Relaxed structures: HfZrTiSe6

One point defect at a time was put into HfZrTiSe6: Se vacancy (site 6 of 6); Hf vacancy. The perfect cell has 36 atoms. Its lattice was held, and the atoms relaxed.

A neutral Se vacancy (site 6 of 6) in HfZrTiSe6 (P3m1), 36-atom cell, relaxed in PBE+D3(BJ) (GPAW):
{"group": "P3m1", "cell": {"a": 7.3, "c": 17.866}, "sites": [["Hf", "1b", "1/3", "2/3", 0.3347], ["Hf", "3d", 0.3332, 0.1666, 0.3362], ["Se", "1a", 0, 0, 0.0883], ["Se", "1a", 0, 0, 0.427], ["Se", "1c", "2/3", "1/3", 0.2459], ["Se", "1c", "2/3", "1/3", 0.5707], ["Se", "1c", "2/3", "1/3", 0.9055], ["Se", "3d", 0.0013, 0.5007, 0.0877], ["Se", "3d", 0.002, 0.501, 0.4265], ["Se", "3d", 0.1609, 0.3217, 0.5924], ["Se", "3d", 0.1658, 0.3315, 0.9046], ["Se", "3d", 0.1663, 0.3325, 0.2455], ["Se", "3d", 0.5022, 0.0044, 0.7515], ["Ti", "1b", "1/3", "2/3", 0.6699], ["Ti", "3d", 0.3737, 0.1869, 0.6629], ["Zr", "1b", "1/3", "2/3", 0.9954], ["Zr", "3d", 0.3335, 0.1668, 0.997]]}

A neutral Hf vacancy in HfZrTiSe6 (P3m1), 36-atom cell, relaxed in PBE+D3(BJ) (GPAW):
{"group": "P3m1", "cell": {"a": 7.3, "c": 17.866}, "sites": [["Hf", "3d", 0.5001, 0.0002, 0.3372], ["Se", "1b", "1/3", "2/3", 0.2461], ["Se", "1b", "1/3", "2/3", 0.5801], ["Se", "1b", "1/3", "2/3", 0.9063], ["Se", "1c", "2/3", "1/3", 0.0905], ["Se", "1c", "2/3", "1/3", 0.4288], ["Se", "1c", "2/3", "1/3", 0.7476], ["Se", "3d", 0.1659, 0.3318, 0.4253], ["Se", "3d", 0.1662, 0.3325, 0.0892], ["Se", "3d", 0.1672, 0.3343, 0.7482], ["Se", "3d", 0.3315, 0.1658, 0.2498], ["Se", "3d", 0.3323, 0.1661, 0.5821], ["Se", "3d", 0.3341, 0.167, 0.9059], ["Ti", "1a", 0, 0, 0.6653], ["Ti", "3d", 0.0005, 0.5002, 0.6645], ["Zr", "1a", 0, 0, 0.9974], ["Zr", "3d", 0.5001, 0.0003, 0.9983]]}
